Relaxed structures: ZrNbNi2

A uniaxial stress strained ZrNbNi2 along [010]. Positive strain is tensile. Indices refer to the conventional cell of the ordered crystal (Pm). The atoms and the rest of the lattice relaxed, so that the only stress is the imposed one.

ZrNbNi2 (Pm), unstable to distortion according to a learned potential, relaxed in r2SCAN (VASP):
{"group": "Pm", "cell": {"a": 3.194, "b": 3.972, "c": 5.119, "beta": 107.72}, "sites": [["Nb", "1a", 0.8617, 0, 0.2222], ["Ni", "1a", 0.576, 0, 0.6534], ["Ni", "1b", 0.4197, 0.5, 0.3358], ["Zr", "1b", 0.1426, 0.5, 0.7885]]}

ZrNbNi2 (Pm), -1.2% uniaxial strain along [010], relaxed in r2SCAN (VASP):
{"group": "Pm", "cell": {"a": 3.215, "b": 3.925, "c": 5.146, "beta": 107.96}, "sites": [["Nb", "1a", 0.8616, 0, 0.2228], ["Ni", "1a", 0.5764, 0, 0.6532], ["Ni", "1b", 0.4185, 0.5, 0.3352], ["Zr", "1b", 0.1435, 0.5, 0.7887]]}

ZrNbNi2 (Pm), -1.2% uniaxial strain along [010], relaxed in PBEsol (VASP):
{"group": "Pm", "cell": {"a": 3.185, "b": 3.913, "c": 5.097, "beta": 107.97}, "sites": [["Nb", "1a", 0.8606, 0, 0.2199], ["Ni", "1a", 0.5757, 0, 0.6522], ["Ni", "1b", 0.4194, 0.5, 0.3375], ["Zr", "1b", 0.1443, 0.5, 0.7905]]}

ZrNbNi2 (Pm), -2.4% uniaxial strain along [010], relaxed in r2SCAN (VASP):
{"group": "Pm", "cell": {"a": 3.236, "b": 3.877, "c": 5.173, "beta": 108.2}, "sites": [["Nb", "1a", 0.3618, 0, 0.2233], ["Ni", "1a", 0.0764, 0, 0.653], ["Ni", "1b", 0.9174, 0.5, 0.3346], ["Zr", "1b", 0.6444, 0.5, 0.789]]}

ZrNbNi2 (Pm), -2.4% uniaxial strain along [010], relaxed in PBEsol (VASP):
{"group": "Pm", "cell": {"a": 3.207, "b": 3.866, "c": 5.121, "beta": 108.15}, "sites": [["Nb", "1a", 0.8604, 0, 0.2204], ["Ni", "1a", 0.5759, 0, 0.6519], ["Ni", "1b", 0.4186, 0.5, 0.3368], ["Zr", "1b", 0.1451, 0.5, 0.7908]]}

ZrNbNi2 (Pm), -3.6% uniaxial strain along [010], relaxed in r2SCAN (VASP):
{"group": "Pm", "cell": {"a": 3.26, "b": 3.829, "c": 5.192, "beta": 108.27}, "sites": [["Nb", "1a", 0.3619, 0, 0.2236], ["Ni", "1a", 0.0764, 0, 0.6531], ["Ni", "1b", 0.9171, 0.5, 0.334], ["Zr", "1b", 0.6445, 0.5, 0.7893]]}

ZrNbNi2 (Pm), -3.6% uniaxial strain along [010], relaxed in PBEsol (VASP):
{"group": "Pm", "cell": {"a": 3.232, "b": 3.818, "c": 5.144, "beta": 108.33}, "sites": [["Nb", "1a", 0.3604, 0, 0.2207], ["Ni", "1a", 0.0758, 0, 0.6517], ["Ni", "1b", 0.9181, 0.5, 0.3362], ["Zr", "1b", 0.6456, 0.5, 0.7913]]}

ZrNbNi2 (Pm), -3.6% uniaxial strain along [010], other dimensions held, relaxed in r2SCAN (VASP):
{"group": "Pm", "cell": {"a": 3.194, "b": 3.829, "c": 5.117, "beta": 107.65}, "sites": [["Nb", "1a", 0.8612, 0, 0.2207], ["Ni", "1a", 0.5763, 0, 0.6539], ["Ni", "1b", 0.419, 0.5, 0.3351], ["Zr", "1b", 0.1434, 0.5, 0.7903]]}

ZrNbNi2 (Pm), -3.6% uniaxial strain along [010], other dimensions held, relaxed in PBEsol (VASP):
{"group": "Pm", "cell": {"a": 3.162, "b": 3.818, "c": 5.071, "beta": 107.69}, "sites": [["Nb", "1a", 0.8598, 0, 0.2175], ["Ni", "1a", 0.5757, 0, 0.6526], ["Ni", "1b", 0.4201, 0.5, 0.3375], ["Zr", "1b", 0.1444, 0.5, 0.7924]]}
